Relaxed structures: Ba6ZrO8

In Ba6ZrO8, one Ba atom in 12 was replaced by K, Sr or La. All runs used one cell of 30 atoms, in which the atoms and the lattice relaxed.

Ba6ZrO8 (I4/mmm), relaxed in r2SCAN (VASP):
{"group": "I4/mmm", "cell": {"a": 7.618, "c": 10.771}, "sites": [["Ba", "4c", 0, 0.5, 0], ["Ba", "8f", 0.25, 0.25, 0.25], ["O", "4d", 0, 0.5, 0.25], ["O", "4e", 0, 0, 0.2007], ["O", "8h", 0.2006, 0.2006, 0], ["Zr", "2a", 0, 0, 0]]}

Ba6ZrO8 (started in I4/mmm), relaxed in PBEsol (Quantum ESPRESSO):
{"group": "Fm-3m", "cell": {"a": 10.715}, "sites": [["Ba", "24d", 0, 0.25, 0.25], ["O", "8c", 0.25, 0.25, 0.25], ["O", "24e", 0, 0, 0.2009], ["Zr", "4a", 0, 0, 0]]}

K substituting for Ba in Ba6ZrO8 (I4/mmm), 1 in 12, spin-polarized, relaxed in r2SCAN (VASP):
{"group": "C2/m", "cell": {"a": 10.825, "b": 10.726, "c": 10.716, "beta": 90.36}, "sites": [["Ba", "2a", 0, 0, 0], ["Ba", "2b", 0, 0.5, 0], ["Ba", "2d", 0, 0.5, 0.5], ["Ba", "4e", 0.25, 0.25, 0], ["Ba", "4f", 0.25, 0.25, 0.5], ["Ba", "8j", 0.0011, 0.243, 0.7453], ["K", "2c", 0, 0, 0.5], ["O", "4g", 0, 0.2496, 0], ["O", "4h", 0, 0.2551, 0.5], ["O", "4i", 0.0485, 0.5, 0.7528], ["O", "4i", 0.0532, 0, 0.2419], ["O", "4i", 0.2425, 0.5, 0.5533], ["O", "4i", 0.2485, 0.5, 0.9535], ["O", "8j", 0.2496, 0.2019, 0.2494], ["Zr", "4i", 0.2487, 0.5, 0.7506]]}

K substituting for Ba in Ba6ZrO8 (I4/mmm), 1 in 12, spin-polarized, relaxed in PBEsol (Quantum ESPRESSO):
{"group": "C2/m", "cell": {"a": 10.746, "b": 10.648, "c": 10.692, "beta": 90.38}, "sites": [["Ba", "2a", 0, 0, 0], ["Ba", "2b", 0, 0.5, 0], ["Ba", "2d", 0, 0.5, 0.5], ["Ba", "4e", 0.25, 0.25, 0], ["Ba", "4f", 0.25, 0.25, 0.5], ["Ba", "8j", 0.0011, 0.2431, 0.7453], ["K", "2c", 0, 0, 0.5], ["O", "4g", 0, 0.2498, 0], ["O", "4h", 0, 0.2549, 0.5], ["O", "4i", 0.0483, 0.5, 0.7528], ["O", "4i", 0.053, 0, 0.2415], ["O", "4i", 0.2428, 0.5, 0.5533], ["O", "4i", 0.2484, 0.5, 0.9536], ["O", "8j", 0.2497, 0.2024, 0.2494], ["Zr", "4i", 0.2482, 0.5, 0.7505]]}

Sr substituting for Ba in Ba6ZrO8 (I4/mmm), 1 in 12, relaxed in r2SCAN (VASP):
{"group": "C2/m", "cell": {"a": 10.731, "b": 10.717, "c": 10.728, "beta": 90.71}, "sites": [["Ba", "2b", 0, 0.5, 0], ["Ba", "2c", 0, 0, 0.5], ["Ba", "2d", 0, 0.5, 0.5], ["Ba", "4e", 0.25, 0.25, 0], ["Ba", "4f", 0.25, 0.25, 0.5], ["Ba", "8j", 0.0023, 0.247, 0.7517], ["O", "4g", 0, 0.2426, 0], ["O", "4h", 0, 0.2494, 0.5], ["O", "4i", 0.0447, 0, 0.2425], ["O", "4i", 0.0519, 0.5, 0.7534], ["O", "4i", 0.2442, 0, 0.0452], ["O", "4i", 0.2481, 0, 0.4489], ["O", "8j", 0.2472, 0.2007, 0.2497], ["Sr", "2a", 0, 0, 0], ["Zr", "4i", 0.2474, 0, 0.2472]]}

Sr substituting for Ba in Ba6ZrO8 (I4/mmm), 1 in 12, relaxed in PBEsol (Quantum ESPRESSO):
{"group": "C2/m", "cell": {"a": 10.672, "b": 10.654, "c": 10.671, "beta": 90.71}, "sites": [["Ba", "2b", 0, 0.5, 0], ["Ba", "2c", 0, 0, 0.5], ["Ba", "2d", 0, 0.5, 0.5], ["Ba", "4e", 0.25, 0.25, 0], ["Ba", "4f", 0.25, 0.25, 0.5], ["Ba", "8j", 0.0023, 0.247, 0.7517], ["O", "4g", 0, 0.2422, 0], ["O", "4h", 0, 0.2494, 0.5], ["O", "4i", 0.0444, 0, 0.2421], ["O", "4i", 0.0517, 0.5, 0.7535], ["O", "4i", 0.244, 0, 0.0452], ["O", "4i", 0.2481, 0, 0.4492], ["O", "8j", 0.2472, 0.201, 0.2498], ["Sr", "2a", 0, 0, 0], ["Zr", "4i", 0.2473, 0, 0.2471]]}

La substituting for Ba in Ba6ZrO8 (I4/mmm), 1 in 12, relaxed in r2SCAN (VASP):
{"group": "C2/m", "cell": {"a": 10.711, "b": 10.755, "c": 10.718, "beta": 91.38}, "sites": [["Ba", "2a", 0, 0, 0], ["Ba", "2b", 0, 0.5, 0], ["Ba", "2c", 0, 0, 0.5], ["Ba", "4e", 0.25, 0.25, 0], ["Ba", "4f", 0.25, 0.25, 0.5], ["Ba", "8j", 0.0026, 0.25, 0.2496], ["La", "2d", 0, 0.5, 0.5], ["O", "4g", 0, 0.2509, 0], ["O", "4h", 0, 0.2692, 0.5], ["O", "4i", 0.0403, 0.5, 0.7307], ["O", "4i", 0.0552, 0, 0.2577], ["O", "4i", 0.2337, 0.5, 0.5402], ["O", "4i", 0.246, 0.5, 0.9443], ["O", "8j", 0.2462, 0.3015, 0.7484], ["Zr", "4i", 0.2459, 0.5, 0.7465]]}

La substituting for Ba in Ba6ZrO8 (I4/mmm), 1 in 12, relaxed in PBEsol (Quantum ESPRESSO):
{"group": "C2/m", "cell": {"a": 10.644, "b": 10.681, "c": 10.649, "beta": 91.37}, "sites": [["Ba", "2a", 0, 0, 0], ["Ba", "2b", 0, 0.5, 0], ["Ba", "2c", 0, 0, 0.5], ["Ba", "4e", 0.25, 0.25, 0], ["Ba", "4f", 0.25, 0.25, 0.5], ["Ba", "8j", 0.0028, 0.2502, 0.2496], ["La", "2d", 0, 0.5, 0.5], ["O", "4g", 0, 0.2508, 0], ["O", "4h", 0, 0.2691, 0.5], ["O", "4i", 0.0399, 0.5, 0.7315], ["O", "4i", 0.0544, 0, 0.2569], ["O", "4i", 0.2335, 0.5, 0.5399], ["O", "4i", 0.2462, 0.5, 0.9458], ["O", "8j", 0.2461, 0.3005, 0.7487], ["Zr", "4i", 0.2459, 0.5, 0.7471]]}
